Relaxed structures: Eu3Bi2S4F4

Sheets with different numbers of (001) layers were taken from layered Eu3Bi2S4F4, stacked as in the bulk. Each sheet stands free in vacuum, and its atoms and in-plane lattice relaxed.

Eu3Bi2S4F4 (I4/mmm), spin-polarized, relaxed in r2SCAN+D3(BJ):
{"group": "I4/mmm", "cell": {"a": 4.046, "c": 32.08}, "sites": [["Bi", "4e", 0, 0, 0.1994], ["Eu", "2a", 0, 0, 0], ["Eu", "4e", 0, 0, 0.4075], ["F", "8g", 0, 0.5, 0.0428], ["S", "4e", 0, 0, 0.1196], ["S", "4e", 0, 0, 0.3007]]}

A sheet of Eu3Bi2S4F4 (I4/mmm), 1 layer, spin-polarized, relaxed in rVV10:
13
Lattice="4.0954 0 0 0 4.0954 0 0 0 25.9148" pbc="T T F"
Bi 0 0 6.57
S 2.048 2.048 6.631
S 0 0 9.129
Eu 2.048 2.048 9.95
F 2.048 0 11.571
F 0 2.048 11.571
Eu 0 0 12.957
F 2.048 0 14.343
F 0 2.048 14.343
Eu 2.048 2.048 15.964
S 0 0 16.785
Bi 0 0 19.345
S 2.048 2.048 19.284

A sheet of Eu3Bi2S4F4 (I4/mmm), 1 layer, spin-polarized, relaxed in r2SCAN+D3(BJ):
13
Lattice="4.0457 0 0 0 4.0457 0 0 0 25.9148" pbc="T T F"
Bi 0 0 6.624
S 2.023 2.023 6.674
S 0 0 9.13
Eu 2.023 2.023 9.984
F 2.023 0 11.577
F 0 2.023 11.577
Eu 0 0 12.957
F 2.023 0 14.338
F 0 2.023 14.338
Eu 2.023 2.023 15.931
S 0 0 16.785
S 2.023 2.023 19.241
Bi 0 0 19.291

A sheet of Eu3Bi2S4F4 (I4/mmm), 2 layers, spin-polarized, relaxed in rVV10:
26
Lattice="4.0978 0 0 0 4.0978 0 0 0 42.0749" pbc="T T F"
Bi 0 0 6.588
S 2.049 2.049 6.65
S 0 0 9.145
Eu 2.049 2.049 9.97
F 2.049 0 11.582
F 0 2.049 11.582
Eu 0 0 12.976
F 2.049 0 14.344
F 0 2.049 14.344
Eu 2.049 2.049 15.973
S 0 0 16.804
Bi 0 0 19.421
S 2.049 2.049 19.403
S 0 0 22.672
Bi 2.049 2.049 22.654
S 2.049 2.049 25.271
Eu 0 0 26.102
F 2.049 0 27.731
F 0 2.049 27.731
Eu 2.049 2.049 29.099
F 2.049 0 30.493
F 0 2.049 30.493
Eu 0 0 32.104
S 2.049 2.049 32.93
S 0 0 35.425
Bi 2.049 2.049 35.487

A sheet of Eu3Bi2S4F4 (I4/mmm), 2 layers, spin-polarized, relaxed in r2SCAN+D3(BJ):
26
Lattice="4.0459 0 0 0 4.0459 0 0 0 42.0749" pbc="T T F"
Bi 0 0 6.686
S 2.023 2.023 6.736
S 0 0 9.191
Eu 2.023 2.023 10.052
F 2.023 0 11.637
F 0 2.023 11.637
Eu 0 0 13.027
F 2.023 0 14.391
F 0 2.023 14.391
Eu 2.023 2.023 15.994
S 0 0 16.856
Bi 0 0 19.415
S 2.023 2.023 19.412
S 0 0 22.663
Bi 2.023 2.023 22.66
S 2.023 2.023 25.219
Eu 0 0 26.081
F 2.023 0 27.684
F 0 2.023 27.684
Eu 2.023 2.023 29.048
F 2.023 0 30.437
F 0 2.023 30.437
Eu 0 0 32.023
S 2.023 2.023 32.884
S 0 0 35.339
Bi 2.023 2.023 35.389
